Relaxed structures from a DFT study of interstitial Co in ZrO2 (P42/nmc)

They can include metastable forms and reference structures, such as a clean host or a free molecule. Learned potentials proposed many of the starting structures, and made any amorphous part.

A periodic cell (CoO96Zr48, charge +2, atomic moments summing to 2.9 μB), relaxed in r2SCAN:
145
Lattice="0 -7.2017 10.4544 7.2017 -10.8025 0 7.2017 10.8025 0" pbc="T T T"
O 8.101 -6.244 0.245
O 4.501 -2.759 0.241
O 8.076 0.901 0.248
O 11.729 0.901 0.249
O 4.503 4.56 0.245
O 8.101 8.044 0.241
O 4.529 -6.334 0.258
O 8.074 -2.668 0.271
O 11.73 -2.667 0.27
O 8.075 4.468 0.258
O 1.006 0.902 0.364
O 4.395 0.9 0.364
Zr 7.996 -7.965 1.299
Zr 4.504 -4.556 1.306
Zr 8.102 -4.446 1.311
Zr 11.703 -4.445 1.311
Zr 0.795 -1.036 1.294
Zr 4.607 -1.037 1.296
Zr 8.125 -0.881 1.314
Zr 11.68 -0.88 1.314
Zr 8.123 2.682 1.311
Zr 11.681 2.683 1.31
Zr 4.606 2.837 1.296
Zr 8.099 6.246 1.305
Co 2.701 0.9 1.432
O 9.903 -8.107 2.272
O 2.7 -4.487 2.342
O 6.301 -4.502 2.349
O 2.7 -0.895 2.271
O 9.902 2.695 2.349
O 6.302 6.301 2.348
O 6.271 -8.104 2.366
O 9.902 -4.514 2.357
O 6.331 -0.897 2.367
O 9.902 -0.896 2.361
O 13.475 -0.896 2.366
O 6.33 2.698 2.365
O 8.158 -9.9 2.929
O 4.494 -6.296 2.876
O 8.098 -6.333 2.871
O 0.895 -2.671 2.861
O 4.506 -2.672 2.862
O 8.108 -2.706 2.881
O 11.696 -2.706 2.881
O 4.445 0.897 2.929
O 8.102 0.901 2.876
O 11.703 0.901 2.876
O 4.505 4.469 2.869
O 8.108 4.506 2.876
Zr 6.317 -9.905 3.92
Zr 2.701 -6.308 3.925
Zr 6.289 -6.302 3.939
Zr 9.903 -6.268 3.925
Zr 2.7 -2.736 3.916
Zr 6.309 -2.699 3.938
Zr 9.902 -2.693 3.927
Zr 13.495 -2.699 3.937
Zr 6.286 0.897 3.92
Zr 9.902 0.901 3.926
Zr 6.313 4.501 3.939
Zr 2.701 0.897 4.125
O 2.7 -4.508 4.948
O 6.327 -11.697 4.968
O 6.327 -8.111 4.968
O 9.903 -8.06 4.987
O 6.302 -4.5 4.963
O 9.902 -4.491 4.964
O 13.503 -4.5 4.963
O 2.701 -0.948 4.986
O 6.275 -0.894 4.968
O 9.903 -0.896 4.968
O 6.277 2.692 4.968
O 9.902 2.696 4.953
O 4.516 -9.902 5.479
O 8.14 -9.906 5.538
O 4.514 -6.308 5.489
O 8.098 -6.285 5.49
O 11.707 -6.285 5.49
O 0.893 -2.717 5.48
O 4.508 -2.718 5.48
O 8.091 -2.69 5.487
O 11.713 -2.691 5.488
O 4.463 0.898 5.538
O 8.088 0.9 5.479
O 8.089 4.494 5.489
Zr 4.513 -8.113 6.527
Zr 8.101 -8.08 6.547
Zr 11.705 -8.081 6.548
Zr 0.886 -4.506 6.53
Zr 4.516 -4.506 6.53
Zr 8.103 -4.486 6.531
Zr 11.702 -4.487 6.531
Zr 4.503 -0.931 6.55
Zr 8.106 -0.889 6.531
Zr 11.699 -0.89 6.53
Zr 8.092 2.69 6.526
Zr 8.099 -11.734 6.551
O 2.701 -8.07 7.541
O 2.701 -4.529 7.54
O 6.296 -11.708 7.583
O 9.902 -11.707 7.588
O 6.308 -8.098 7.583
O 9.903 -8.093 7.592
O 6.313 -4.499 7.58
O 9.902 -4.514 7.575
O 13.492 -4.499 7.58
O 6.306 -0.905 7.583
O 9.903 -0.895 7.571
O 6.296 2.705 7.583
O 8.105 -13.509 8.092
O 4.496 -9.892 8.088
O 8.099 -9.906 8.125
O 0.877 -6.297 8.112
O 4.525 -6.297 8.112
O 8.101 -6.307 8.102
O 11.704 -6.307 8.102
O 4.498 -2.706 8.092
O 8.106 -2.701 8.103
O 11.698 -2.702 8.103
O 4.504 0.896 8.124
O 8.107 0.911 8.088
Zr 6.3 -13.491 9.131
Zr 2.701 -9.917 9.14
Zr 6.296 -9.914 9.132
Zr 9.902 -9.893 9.143
Zr 2.701 -6.3 9.051
Zr 6.324 -6.302 9.126
Zr 9.903 -6.306 9.144
Zr 13.481 -6.302 9.126
Zr 2.701 -2.682 9.148
Zr 6.302 -2.688 9.131
Zr 9.902 -2.712 9.136
Zr 6.307 0.888 9.131
O 2.698 -8.11 10.139
O 2.704 -4.492 10.14
O 6.374 -15.314 10.198
O 6.302 -11.703 10.181
O 9.902 -11.672 10.2
O 6.229 -8.091 10.201
O 9.902 -8.091 10.21
O 13.575 -8.091 10.2
O 6.229 -4.511 10.197
O 9.903 -4.512 10.197
O 6.303 -0.901 10.181
O 9.902 -0.931 10.184

A periodic cell (CoO96Zr48, charge +4, atomic moments summing to 1 μB), relaxed in r2SCAN:
145
Lattice="0 -7.2017 10.4544 7.2017 -10.8025 0 7.2017 10.8025 0" pbc="T T T"
O 4.617 -6.4 0.214
O 8.102 -6.158 0.181
O 4.482 -2.835 0.181
O 7.962 -2.604 0.249
O 8.034 0.9 0.175
O 11.767 0.9 0.174
O 7.985 4.404 0.215
O 4.497 4.639 0.182
O 8.124 7.973 0.181
O 11.841 -2.605 0.251
O 1.34 0.901 0.553
O 4.06 0.911 0.553
Zr 8.005 -7.882 1.196
Zr 0.805 -1.11 1.207
Zr 4.588 -1.111 1.196
Zr 4.602 2.919 1.207
Zr 4.509 -4.621 1.259
Zr 8.095 -4.378 1.275
Zr 11.708 -4.381 1.275
Zr 8.104 -0.853 1.311
Zr 11.692 -0.854 1.312
Zr 8.111 2.653 1.303
Zr 11.7 2.653 1.301
Zr 8.094 6.184 1.259
Co 2.7 0.911 1.827
O 9.901 -8.109 2.118
O 2.7 -0.874 2.127
O 6.321 -8.181 2.308
O 2.701 -4.549 2.323
O 6.295 -4.5 2.321
O 9.899 -0.873 2.342
O 6.272 -0.82 2.316
O 13.526 -0.828 2.32
O 6.285 2.629 2.312
O 9.905 2.666 2.319
O 6.307 6.301 2.322
O 9.901 -4.454 2.355
O 4.515 -6.354 2.838
O 8.129 -6.345 2.804
O 0.932 -2.659 2.804
O 4.468 -2.656 2.805
O 8.085 -2.65 2.841
O 11.713 -2.654 2.841
O 8.091 0.9 2.837
O 11.712 0.898 2.836
O 8.092 4.45 2.839
O 4.473 4.459 2.805
O 8.362 -9.899 3.001
O 4.239 0.915 3.002
Zr 6.335 -9.905 3.887
Zr 2.703 -6.349 3.873
Zr 6.327 -6.295 3.91
Zr 9.901 -6.189 3.92
Zr 2.7 -2.829 3.917
Zr 6.275 -2.705 3.903
Zr 13.524 -2.705 3.904
Zr 9.899 -2.643 3.881
Zr 6.267 0.897 3.887
Zr 9.901 0.904 3.882
Zr 6.28 4.505 3.911
Zr 2.7 0.873 4.418
O 6.392 -11.7 4.929
O 6.419 -8.112 4.911
O 2.702 -4.574 4.925
O 6.327 -4.497 4.919
O 13.476 -4.498 4.919
O 9.898 -4.435 4.947
O 6.206 -0.897 4.93
O 6.185 2.69 4.912
O 9.899 2.674 4.928
O 9.904 -7.995 4.995
O 2.696 -1.047 5.012
O 9.904 -0.856 4.953
O 4.593 -9.893 5.405
O 8.106 -6.244 5.427
O 11.695 -6.242 5.426
O 0.884 -2.777 5.435
O 4.516 -2.773 5.438
O 8.077 -2.652 5.434
O 11.725 -2.655 5.432
O 8.008 0.907 5.406
O 4.558 -6.337 5.464
O 8.044 4.468 5.466
O 8.144 -9.918 5.601
O 4.456 0.883 5.602
Zr 8.083 -11.807 6.542
Zr 4.494 -8.128 6.507
Zr 8.091 -8.031 6.514
Zr 11.706 -8.029 6.513
Zr 4.505 -4.55 6.524
Zr 0.893 -4.549 6.524
Zr 8.107 -4.44 6.477
Zr 11.698 -4.441 6.476
Zr 4.524 -1.002 6.544
Zr 8.103 -0.871 6.494
Zr 11.7 -0.871 6.493
Zr 8.105 2.675 6.506
O 6.305 -8.059 7.54
O 2.7 -8.037 7.482
O 2.7 -4.555 7.487
O 6.329 -4.524 7.541
O 9.902 -4.481 7.541
O 13.474 -4.523 7.542
O 9.9 -0.914 7.533
O 6.294 2.747 7.54
O 6.284 -11.723 7.562
O 9.903 -11.677 7.577
O 9.9 -8.134 7.571
O 6.318 -0.917 7.564
O 8.106 -13.503 8.037
O 4.49 -9.895 8.016
O 8.151 -6.311 8.014
O 11.65 -6.314 8.013
O 4.496 -2.703 8.039
O 8.111 0.913 8.017
O 8.077 -9.902 8.13
O 8.099 -2.71 8.057
O 11.703 -2.708 8.056
O 4.525 0.908 8.132
O 0.88 -6.282 8.164
O 4.518 -6.278 8.164
Zr 6.387 -6.295 9.015
Zr 13.415 -6.3 9.014
Zr 6.304 -13.485 9.095
Zr 2.7 -9.996 9.096
Zr 6.284 -9.914 9.098
Zr 9.902 -9.847 9.072
Zr 2.699 -6.291 9.106
Zr 9.9 -6.315 9.123
Zr 9.901 -2.766 9.064
Zr 6.296 -2.685 9.098
Zr 2.701 -2.59 9.115
Zr 6.317 0.891 9.101
O 2.717 -8.206 10.032
O 2.685 -4.383 10.038
O 6.516 -15.365 10.132
O 6.289 -11.703 10.144
O 6.075 -8.032 10.133
O 6.085 -4.562 10.134
O 6.314 -0.9 10.146
O 6.526 2.771 10.135
O 9.903 -11.578 10.213
O 9.903 -8.08 10.213
O 9.9 -4.529 10.184
O 9.899 -1.024 10.168

A periodic cell (CoO96Zr48, charge +5), relaxed in r2SCAN:
145
Lattice="0 -7.2017 10.4544 7.2017 -10.8025 0 7.2017 10.8025 0" pbc="T T T"
O 4.473 -6.312 0.237
O 8.095 -6.307 0.233
O 8.126 -2.745 0.246
O 8.127 0.732 0.208
O 0.927 0.925 0.211
O 8.151 8.255 0.203
O 11.942 -2.821 0.289
O 4.445 -2.729 0.269
O 11.654 0.91 0.278
O 4.761 1.012 0.286
O 4.713 4.495 0.311
Co 6.518 4.497 0.939
Zr 8.038 -8.103 1.3
Zr 4.516 -4.51 1.32
Zr 8.039 -4.521 1.316
Zr 4.523 -0.891 1.279
Zr 11.72 -0.915 1.282
Zr 0.904 -0.8 1.347
Zr 8.253 2.438 1.331
Zr 11.716 2.689 1.312
O 8.337 4.494 1.25
Zr 8.255 6.547 1.334
Zr 11.538 -4.481 1.405
Zr 8.101 -1.011 1.359
Zr 4.34 2.662 1.394
O 6.344 3.096 2.214
O 6.344 5.896 2.216
O 6.294 -8.181 2.368
O 9.788 -8.182 2.395
O 6.295 -4.439 2.374
O 9.788 -4.437 2.41
O 9.921 -0.962 2.37
O 13.502 -0.966 2.376
O 2.716 -0.853 2.362
O 6.3 -0.846 2.381
O 2.765 -4.546 2.475
O 9.968 2.73 2.477
O 4.625 -6.309 2.823
O 8.056 -6.312 2.845
O 8.066 -9.962 2.879
O 11.482 -6.309 2.873
O 11.739 -2.864 2.899
O 0.882 -2.781 2.87
O 4.493 -2.656 2.864
O 8.067 -2.648 2.906
O 11.691 0.842 2.88
O 4.539 1.049 2.894
O 8.084 0.967 2.874
Zr 6.277 -9.869 3.92
Zr 6.273 -2.732 3.937
Zr 2.682 0.894 3.94
Zr 2.977 -6.324 3.981
Zr 6.346 -6.299 3.984
Zr 9.768 -6.305 4.002
Zr 2.736 -2.726 3.956
Zr 9.88 -2.691 3.95
Zr 13.495 -2.603 3.995
Zr 6.29 0.791 4.004
Zr 9.928 0.916 3.972
Zr 5.979 4.484 4.012
O 8.08 4.483 4.048
O 13.435 -4.471 4.935
O 6.293 -11.656 5.012
O 6.294 -8.102 5.007
O 9.891 -8.1 5.003
O 2.684 -4.521 5.05
O 6.266 -4.513 4.986
O 9.899 -4.502 5.018
O 2.681 -0.92 4.985
O 6.257 -0.945 5.01
O 9.878 -0.889 5.003
O 6.214 2.651 4.952
O 9.881 2.692 5.065
O 4.479 -9.886 5.495
O 8.12 -9.883 5.483
O 4.49 -6.321 5.471
O 8.086 -6.295 5.495
O 11.676 -6.309 5.518
O 0.859 -2.666 5.482
O 4.461 -2.722 5.468
O 8.113 -2.717 5.517
O 11.69 -2.655 5.495
O 8.064 0.849 5.482
O 4.453 0.864 5.498
O 8.01 4.48 5.523
Zr 8.084 -11.649 6.533
Zr 4.447 -4.507 6.539
Zr 11.709 -4.462 6.527
Zr 4.442 -0.915 6.519
Zr 4.503 -8.128 6.593
Zr 8.113 -8.105 6.56
Zr 11.701 -8.149 6.559
Zr 8.168 -4.504 6.586
Zr 0.88 -4.395 6.557
Zr 8.169 -0.938 6.569
Zr 11.712 -0.873 6.553
Zr 8.121 2.556 6.593
O 6.303 -11.704 7.614
O 9.855 -11.692 7.615
O 2.694 -8.13 7.642
O 9.896 -8.119 7.613
O 6.316 -8.008 7.628
O 2.649 -4.514 7.625
O 6.286 -4.478 7.572
O 9.957 -4.517 7.63
O 13.496 -4.494 7.583
O 6.285 -0.936 7.572
O 9.953 -0.878 7.632
O 6.308 2.582 7.607
O 0.881 -6.34 8.017
O 4.393 -2.718 8.025
O 8.083 -13.528 8.084
O 4.534 -9.851 8.1
O 8.084 -9.882 8.093
O 11.729 -6.363 8.103
O 4.494 -6.274 8.107
O 8.132 -6.256 8.102
O 8.186 -2.706 8.114
O 11.719 -2.704 8.091
O 4.503 0.859 8.123
O 8.128 0.864 8.09
Zr 6.258 -2.705 8.817
Zr 9.891 -9.942 9.125
Zr 6.331 -6.361 9.146
Zr 2.667 -6.274 9.1
Zr 13.505 -6.297 9.12
Zr 2.627 -2.708 9.131
Zr 6.292 -13.509 9.163
Zr 2.733 -9.859 9.18
Zr 6.305 -9.933 9.163
Zr 9.935 -6.361 9.155
Zr 10.001 -2.713 9.156
Zr 6.317 0.931 9.153
O 6.285 -15.312 10.204
O 6.277 -11.719 10.227
O 6.26 -8.16 10.206
O 10.04 -8.199 10.205
O 13.466 -8.066 10.191
O 2.848 -8.009 10.205
O 2.79 -4.472 10.242
O 9.822 -4.509 10.245
O 6.772 -4.206 10.187
O 6.764 -1.195 10.187
O 9.82 -0.916 10.244
O 9.993 -11.751 10.25

A periodic cell (CoO96Zr48, charge +7, atomic moments summing to 1.9 μB), relaxed in r2SCAN:
145
Lattice="0 -7.2017 10.4544 7.2017 -10.8025 0 7.2017 10.8025 0" pbc="T T T"
O 4.446 -6.296 0.214
O 8.102 -6.295 0.196
O 8.162 -2.777 0.231
O 8.12 0.709 0.183
O 0.962 0.984 0.19
O 8.137 8.313 0.176
O 11.993 -2.797 0.274
O 4.411 -2.728 0.264
O 11.607 0.942 0.261
O 4.827 1.018 0.286
O 4.903 4.514 0.357
Co 6.599 4.509 0.978
O 8.322 4.511 1.222
Zr 8.019 -8.069 1.305
Zr 4.503 -4.506 1.319
Zr 8.018 -4.53 1.325
Zr 4.518 -0.896 1.27
Zr 11.71 -0.877 1.261
Zr 0.895 -0.735 1.346
Zr 8.275 2.362 1.309
Zr 11.701 2.716 1.305
Zr 8.279 6.656 1.309
Zr 11.515 -4.418 1.414
Zr 8.093 -1.045 1.356
Zr 4.317 2.632 1.405
O 6.37 3.13 2.2
O 6.369 5.887 2.201
O 6.28 -8.155 2.362
O 9.773 -8.172 2.399
O 6.282 -4.44 2.384
O 9.773 -4.418 2.413
O 9.921 -0.969 2.367
O 13.482 -0.932 2.378
O 2.716 -0.809 2.358
O 6.284 -0.848 2.392
O 2.729 -4.559 2.468
O 9.932 2.775 2.467
O 4.608 -6.295 2.815
O 8.051 -6.3 2.828
O 11.487 -6.295 2.844
O 0.873 -2.731 2.845
O 8.049 -9.937 2.864
O 11.746 -2.88 2.885
O 4.468 -2.662 2.862
O 8.049 -2.645 2.889
O 11.667 0.882 2.859
O 8.075 0.955 2.856
O 4.545 1.093 2.886
Zr 6.26 -9.842 3.909
Zr 6.258 -2.725 3.94
Zr 9.861 -2.678 3.948
Zr 2.669 0.907 3.939
Zr 2.962 -6.304 3.981
Zr 6.334 -6.281 3.979
Zr 9.769 -6.292 3.992
Zr 2.724 -2.707 3.973
Zr 13.486 -2.56 4.002
Zr 6.282 0.778 4.02
Zr 9.919 0.923 3.978
Zr 5.964 4.499 4.036
O 8.062 4.491 4.029
O 13.431 -4.448 4.919
O 6.193 2.66 4.933
O 6.283 -11.621 5.02
O 6.276 -8.085 5.004
O 9.903 -8.084 5.004
O 6.259 -4.501 5.003
O 9.899 -4.489 5.015
O 2.67 -0.904 4.992
O 6.25 -0.949 5.036
O 9.862 -0.874 5.005
O 2.667 -4.507 5.054
O 9.867 2.709 5.065
O 4.459 -9.872 5.474
O 8.122 -9.86 5.464
O 4.479 -6.302 5.461
O 8.084 -6.285 5.469
O 11.661 -6.291 5.509
O 4.444 -2.709 5.478
O 8.114 -2.708 5.487
O 0.839 -2.646 5.457
O 11.687 -2.631 5.472
O 4.45 0.862 5.48
O 8.046 0.864 5.465
O 7.988 4.492 5.5
Zr 8.064 -11.626 6.52
Zr 8.11 -8.085 6.546
Zr 11.676 -8.141 6.541
Zr 4.438 -4.495 6.547
Zr 0.86 -4.382 6.531
Zr 11.692 -4.439 6.511
Zr 4.43 -0.9 6.528
Zr 11.699 -0.851 6.545
Zr 4.492 -8.114 6.574
Zr 8.16 -4.496 6.572
Zr 8.16 -0.926 6.558
Zr 8.124 2.572 6.581
O 6.286 -11.686 7.618
O 9.836 -11.698 7.621
O 2.689 -8.111 7.64
O 9.882 -8.109 7.613
O 6.308 -8.009 7.628
O 2.627 -4.481 7.627
O 6.282 -4.461 7.597
O 9.952 -4.508 7.627
O 13.479 -4.494 7.573
O 6.279 -0.917 7.604
O 9.942 -0.86 7.634
O 6.299 2.603 7.598
O 8.043 -13.515 8.046
O 0.874 -6.323 7.995
O 4.393 -2.704 8.05
O 8.079 -9.88 8.078
O 4.526 -9.836 8.085
O 11.721 -6.362 8.085
O 4.484 -6.263 8.092
O 8.117 -6.25 8.081
O 8.188 -2.693 8.064
O 11.71 -2.693 8.062
O 4.485 0.884 8.099
O 8.116 0.89 8.071
Zr 6.272 -2.688 8.771
Zr 6.299 -9.954 9.144
Zr 9.879 -9.944 9.118
Zr 6.315 -6.428 9.113
Zr 9.933 -6.361 9.13
Zr 2.652 -6.248 9.085
Zr 13.497 -6.245 9.087
Zr 2.579 -2.695 9.078
Zr 9.999 -2.695 9.119
Zr 6.297 1.036 9.109
Zr 6.27 -13.492 9.152
Zr 2.732 -9.828 9.161
O 6.263 -15.29 10.206
O 6.262 -11.715 10.241
O 6.271 -8.197 10.215
O 10.041 -8.205 10.196
O 2.863 -7.973 10.195
O 13.47 -7.993 10.191
O 9.783 -4.485 10.24
O 2.881 -4.418 10.243
O 6.864 -4.134 10.214
O 6.866 -1.242 10.214
O 9.786 -0.903 10.245
O 10.082 -11.781 10.252

A periodic cell (CoO96Zr48, charge +6, atomic moments summing to 1 μB), relaxed in r2SCAN:
145
Lattice="0 -7.2017 10.4544 7.2017 -10.8025 0 7.2017 10.8025 0" pbc="T T T"
O 8.127 -6.287 0.246
O 11.761 -2.712 0.241
O 0.888 0.938 0.239
O 8.161 0.863 0.241
O 4.526 4.498 0.239
O 8.16 8.146 0.236
O 4.544 -6.296 0.281
O 8.097 -2.71 0.275
O 4.522 -2.635 0.251
O 4.539 0.926 0.252
O 11.762 0.863 0.258
O 8.215 4.482 0.279
Zr 8.1 -8.09 1.319
Zr 8.045 -4.501 1.347
Zr 11.767 -4.494 1.313
Zr 4.509 -4.443 1.284
Zr 4.502 -0.855 1.316
Zr 8.043 -0.929 1.331
Zr 11.77 -0.902 1.296
Zr 0.936 -0.831 1.288
Zr 11.722 2.663 1.317
Zr 8.137 6.412 1.309
Zr 8.085 2.564 1.364
Zr 4.509 2.685 1.353
O 2.723 -4.497 2.342
O 9.923 -4.462 2.349
O 6.324 -8.115 2.378
O 9.897 -8 2.395
O 6.254 -4.514 2.396
O 2.716 -0.892 2.384
O 6.258 -0.864 2.4
O 9.926 -0.926 2.36
O 13.568 -0.896 2.383
O 9.905 2.586 2.373
O 6.314 2.69 2.41
O 6.373 6.308 2.394
O 0.949 -2.719 2.829
O 4.496 -2.701 2.844
O 11.816 -2.711 2.811
O 8.084 0.878 2.848
O 8.13 4.473 2.773
O 8.13 -9.882 2.851
O 4.481 -6.371 2.859
O 8.085 -6.248 2.86
O 8.02 -2.694 2.863
O 11.715 0.866 2.881
O 4.475 0.962 2.86
O 4.518 4.544 2.871
Zr 9.946 -2.697 3.564
Zr 6.326 -9.943 3.886
Zr 6.271 -6.363 3.907
Zr 9.888 -6.391 3.899
Zr 2.708 -6.266 3.869
Zr 2.729 -2.693 3.922
Zr 6.209 -2.705 3.906
Zr 13.613 -2.697 3.866
Zr 2.705 0.861 3.922
Zr 6.273 0.958 3.937
Zr 9.9 0.985 3.902
Zr 6.346 4.544 3.865
O 6.157 -11.764 5.015
O 6.146 -8.205 4.958
O 9.942 -8.176 4.979
O 2.732 -4.491 4.969
O 6.402 -4.5 5.009
O 13.365 -4.437 5.009
O 9.396 -4.185 4.968
O 9.397 -1.217 4.973
O 2.734 -0.912 5.002
O 6.402 -0.904 5.011
O 6.158 2.81 4.969
O 9.932 2.78 4.959
O 8.072 -6.49 5.417
O 0.903 -2.696 5.434
O 4.549 -2.698 5.45
O 8.067 1.081 5.408
O 8.057 4.564 5.422
O 4.22 -10.007 5.512
O 8.061 -9.959 5.461
O 4.572 -6.271 5.488
O 11.425 -6.192 5.508
O 4.577 0.872 5.489
O 11.371 -2.701 5.558
Co 9.644 -2.703 6.191
O 7.879 -2.704 6.409
Zr 8.186 -11.724 6.546
Zr 4.494 -8.09 6.487
Zr 11.692 -8.099 6.497
Zr 7.941 -4.81 6.534
Zr 0.979 -4.479 6.524
Zr 4.505 -4.495 6.529
Zr 4.502 -0.903 6.546
Zr 7.941 -0.597 6.536
Zr 8.115 -8.231 6.587
Zr 11.884 -4.56 6.62
Zr 11.884 -0.843 6.629
Zr 8.11 2.837 6.563
O 9.848 -4.088 7.43
O 9.845 -1.323 7.43
O 6.431 -11.627 7.63
O 9.926 -11.644 7.602
O 2.719 -8.153 7.598
O 6.286 -8.186 7.583
O 9.921 -8.051 7.613
O 2.723 -4.569 7.582
O 13.633 -4.578 7.617
O 6.292 2.769 7.582
O 6.265 -4.444 7.694
O 6.266 -0.961 7.694
O 4.394 -2.705 8.042
O 8.159 -13.508 8.059
O 4.462 -10.091 8.121
O 8.157 -9.853 8.121
O 0.953 -6.35 8.092
O 4.537 -6.341 8.091
O 8.13 -6.247 8.084
O 11.666 -6.126 8.114
O 11.928 -2.7 8.078
O 8.132 0.842 8.076
O 4.533 0.937 8.088
Zr 2.741 -6.251 9.132
Zr 6.439 -13.496 9.216
Zr 6.339 -9.884 9.168
Zr 9.948 -9.928 9.166
Zr 2.717 -9.778 9.22
Zr 9.923 -6.417 9.238
Zr 6.288 -6.277 9.198
Zr 13.536 -6.298 9.161
Zr 2.671 -2.682 9.204
Zr 6.038 -2.71 9.207
Zr 10.242 -2.709 9.249
Zr 6.286 0.89 9.188
O 8.14 -2.724 9.261
O 9.98 -0.857 10.144
O 6.309 -15.29 10.223
O 6.312 -11.693 10.236
O 9.949 -11.705 10.218
O 6.346 -8.078 10.222
O 9.958 -8.147 10.25
O 13.542 -8.111 10.208
O 2.716 -8.033 10.236
O 2.728 -4.489 10.224
O 10.017 -4.547 10.164
O 6.334 -4.5 10.29
O 6.34 -0.911 10.276

A periodic cell (CoO40Zr20, charge -1), relaxed in r2SCAN:
61
Lattice="3.6008 7.2017 -5.2272 3.6008 7.2017 5.2272 7.2017 -3.6008 -5.2272" pbc="T T T"
O 9.867 2.723 -8.015
O 8.069 4.481 -7.473
Zr 9.903 4.44 -6.481
Zr 6.25 4.474 -6.535
O 6.32 2.724 -5.472
O 6.284 6.223 -5.486
O 9.979 6.332 -5.456
O 9.991 2.593 -5.428
O 13.448 9.947 -5.414
O 4.233 4.484 -4.974
O 8.052 0.874 -4.926
O 8.466 4.461 -4.928
O 8.033 8.036 -4.944
O 11.797 8.081 -4.895
Zr 8.074 -0.915 -3.872
Zr 4.414 2.703 -3.91
Zr 8.084 2.724 -3.873
Zr 8.115 6.203 -3.889
Zr 4.434 6.276 -3.893
Zr 11.679 6.265 -3.902
Zr 8.069 9.799 -3.854
Zr 11.69 9.851 -3.83
Co 6.218 4.494 -3.271
O 6.247 2.631 -2.884
O 6.288 6.355 -2.911
O 6.275 -0.952 -2.828
O 9.89 2.637 -2.785
O 2.654 2.664 -2.812
O 9.916 6.293 -2.808
O 6.274 9.895 -2.832
O 9.875 9.866 -2.823
O 4.469 0.841 -2.317
O 8.047 0.857 -2.307
O 4.506 8.098 -2.325
O 8.088 8.106 -2.307
O 11.686 8.11 -2.303
O 8.074 11.67 -2.286
O 4.451 4.508 -2.198
O 8.134 4.462 -2.161
Zr 6.264 0.84 -1.288
Zr 9.934 4.503 -1.252
Zr 6.274 8.097 -1.293
Zr 2.684 0.853 -1.24
Zr 2.66 4.45 -1.249
Zr 9.885 8.088 -1.239
Zr 6.259 11.712 -1.25
Zr 6.299 4.457 -0.96
O 6.311 2.571 -0.161
O 2.707 2.675 -0.203
O 6.298 6.349 -0.185
O 9.884 6.27 -0.196
O 6.254 9.827 -0.23
O 0.935 0.891 0.282
O 4.447 8.066 0.307
O 8.154 8.096 0.292
O 4.572 4.432 0.407
O 8.016 4.488 0.427
Zr 4.447 6.277 1.369
Zr 8.074 6.326 1.376
O 6.272 6.276 2.387
O 4.49 8.049 2.901

A periodic cell (CoO40Zr20, atomic moments summing to 1 μB), relaxed in r2SCAN:
61
Lattice="3.6008 7.2017 -5.2272 3.6008 7.2017 5.2272 7.2017 -3.6008 -5.2272" pbc="T T T"
O 9.944 2.72 -8.097
O 8.098 4.521 -7.586
Zr 9.922 4.53 -6.552
Zr 6.301 4.556 -6.526
O 6.292 2.769 -5.588
O 9.942 2.734 -5.502
O 9.938 6.296 -5.498
O 13.498 9.921 -5.486
O 6.315 6.327 -5.438
O 8.205 0.92 -4.954
O 4.5 4.54 -4.956
O 8.124 4.529 -4.983
O 11.693 8.116 -4.957
O 8.147 8.107 -4.939
Co 6.302 0.666 -4.187
Zr 8.164 2.751 -3.953
Zr 8.234 -0.943 -3.865
Zr 4.453 2.744 -3.923
Zr 4.534 6.329 -3.913
Zr 8.1 6.327 -3.919
Zr 11.709 6.304 -3.926
Zr 8.143 9.913 -3.936
Zr 11.761 9.899 -3.947
O 6.322 2.507 -2.995
O 9.938 9.887 -2.95
O 6.316 -0.93 -2.908
O 9.911 2.701 -2.867
O 9.905 6.302 -2.904
O 2.695 2.694 -2.834
O 6.309 6.292 -2.834
O 6.393 9.883 -2.813
O 8.084 4.463 -2.367
O 8.104 8.08 -2.359
O 11.771 8.121 -2.385
O 8.121 11.708 -2.353
O 8.166 0.827 -2.303
O 4.466 0.853 -2.279
O 4.539 4.441 -2.347
O 4.549 8.121 -2.339
Zr 9.941 8.157 -1.439
Zr 2.678 0.91 -1.302
Zr 6.318 0.903 -1.31
Zr 2.733 4.499 -1.285
Zr 9.893 4.545 -1.287
Zr 6.319 4.553 -1.278
Zr 6.342 8.129 -1.268
Zr 6.334 11.724 -1.302
O 6.298 2.726 -0.334
O 9.91 6.357 -0.311
O 2.726 2.691 -0.22
O 6.3 6.294 -0.218
O 6.302 9.938 -0.226
O 8.117 4.502 0.24
O 0.887 0.895 0.257
O 4.493 4.518 0.267
O 4.537 8.111 0.27
O 8.005 8.119 0.307
Zr 4.479 6.318 1.312
Zr 8.004 6.252 1.363
O 6.24 6.327 2.412
O 4.481 8.132 2.882
